Relaxed structures: Ag9Cu

Films of Ag9Cu with (101) faces were cut to different thicknesses. Each has the bulk's composition, and bare surfaces. Indices refer to the conventional cell of the ordered crystal (P4/m). On the cubic axes of the simpler crystal in which Cu and Ag aren't told apart, (101) is of the type {531}. The in-plane lattice was held at the bulk's, and all atoms relaxed.

The (101) surface of Ag9Cu (P4/m), 6.8 Å film, relaxed in r2SCAN:
20
Lattice="6.4354 0 0 0 7.5985 0 0 0 19.1013" pbc="T T F"
Ag 5.189 3.51 6.613
Ag 1.832 7.038 6.597
Ag 2.495 4.392 7.147
Ag 5.818 0.644 7.165
Ag 3.219 1.693 7.75
Cu 0.048 5.52 7.937
Ag 3.971 6.52 8.377
Ag 0.657 2.799 8.519
Ag 1.325 0.071 9.217
Ag 4.515 3.852 9.228
Ag 5.111 1.113 9.884
Ag 1.92 4.93 9.873
Ag 5.779 5.983 10.582
Ag 2.464 2.263 10.724
Cu 6.387 3.263 11.164
Ag 3.216 7.09 11.351
Ag 0.617 0.54 11.936
Ag 3.94 4.391 11.955
Ag 4.603 1.744 12.504
Ag 1.246 5.273 12.488

The (101) surface of Ag9Cu (P4/m), 6.8 Å film, relaxed in PBEsol:
20
Lattice="6.3679 0 0 0 7.5119 0 0 0 19.1013" pbc="T T F"
Ag 5.126 3.447 6.64
Ag 1.818 6.965 6.63
Ag 5.751 0.628 7.194
Ag 2.476 4.345 7.181
Ag 3.183 1.675 7.787
Cu 0.039 5.452 7.954
Ag 3.916 6.451 8.41
Ag 0.647 2.762 8.524
Ag 1.304 0.065 9.219
Ag 4.469 3.812 9.231
Ag 5.064 1.105 9.882
Ag 1.899 4.87 9.87
Ag 5.721 5.92 10.578
Ag 2.452 2.231 10.691
Cu 6.329 3.23 11.148
Ag 3.185 7.008 11.314
Ag 0.617 0.542 11.907
Ag 3.892 4.338 11.92
Ag 4.55 1.718 12.472
Ag 1.242 5.235 12.461

The (101) surface of Ag9Cu (P4/m), 13.5 Å film, relaxed in r2SCAN:
40
Lattice="6.4354 0 0 0 7.5985 0 0 0 25.8572" pbc="T T F"
Ag 1.836 7.059 6.542
Ag 5.166 3.534 6.581
Ag 5.807 0.662 7.104
Ag 2.49 4.416 7.116
Ag 3.212 1.711 7.689
Cu 0.043 5.534 7.886
Ag 3.966 6.554 8.336
Ag 0.643 2.83 8.474
Ag 1.293 0.08 9.151
Ag 4.531 3.899 9.205
Ag 5.144 1.197 9.857
Ag 1.903 4.954 9.853
Ag 2.527 2.267 10.536
Ag 5.804 6.03 10.514
Cu 6.426 3.331 11.22
Ag 3.219 7.128 11.192
Ag 0.623 0.66 11.908
Ag 3.908 4.412 11.909
Ag 4.541 1.724 12.589
Ag 1.27 5.467 12.563
Ag 1.894 2.782 13.268
Ag 5.166 6.638 13.295
Ag 2.527 0.094 13.949
Ag 5.813 3.847 13.949
Cu 0.01 1.175 14.637
Ag 3.216 4.977 14.665
Ag 3.908 2.24 15.321
Ag 0.632 6.075 15.343
Ag 1.292 3.31 16
Ag 4.532 7.151 16.004
Ag 1.905 0.607 16.652
Ag 5.142 4.426 16.707
Ag 5.793 1.677 17.384
Ag 2.469 5.551 17.521
Cu 6.392 6.57 17.971
Ag 3.223 2.795 18.169
Ag 3.945 0.09 18.741
Ag 0.628 3.844 18.753
Ag 1.269 0.972 19.276
Ag 4.599 5.046 19.315

The (101) surface of Ag9Cu (P4/m), 13.5 Å film, relaxed in PBEsol:
40
Lattice="6.3679 0 0 0 7.5119 0 0 0 25.8572" pbc="T T F"
Ag 5.106 3.519 6.648
Ag 1.817 7.027 6.614
Ag 5.738 0.692 7.179
Ag 2.463 4.408 7.187
Ag 3.172 1.732 7.765
Cu 0.032 5.509 7.945
Ag 3.908 6.52 8.406
Ag 0.629 2.83 8.527
Ag 1.273 0.11 9.198
Ag 4.474 3.886 9.244
Ag 5.087 1.21 9.894
Ag 1.882 4.926 9.888
Ag 5.74 5.987 10.547
Ag 2.499 2.263 10.563
Cu 6.356 3.31 11.239
Ag 3.183 7.065 11.213
Ag 0.615 0.66 11.923
Ag 3.863 4.373 11.92
Ag 4.486 1.706 12.592
Ag 1.257 5.41 12.568
Ag 1.882 2.749 13.266
Ag 5.111 6.557 13.29
Ag 2.505 0.082 13.937
Ag 5.753 3.796 13.935
Cu 0.012 1.145 14.618
Ag 3.185 4.902 14.644
Ag 3.869 2.192 15.294
Ag 0.628 5.98 15.311
Ag 1.281 3.245 15.963
Ag 4.486 7.041 15.969
Ag 1.894 0.569 16.613
Ag 5.095 4.345 16.659
Ag 5.738 1.625 17.33
Ag 2.46 5.447 17.451
Cu 6.336 6.458 17.912
Ag 3.196 2.723 18.092
Ag 3.905 0.047 18.67
Ag 0.63 3.763 18.679
Ag 1.262 0.936 19.209
Ag 4.551 4.94 19.243
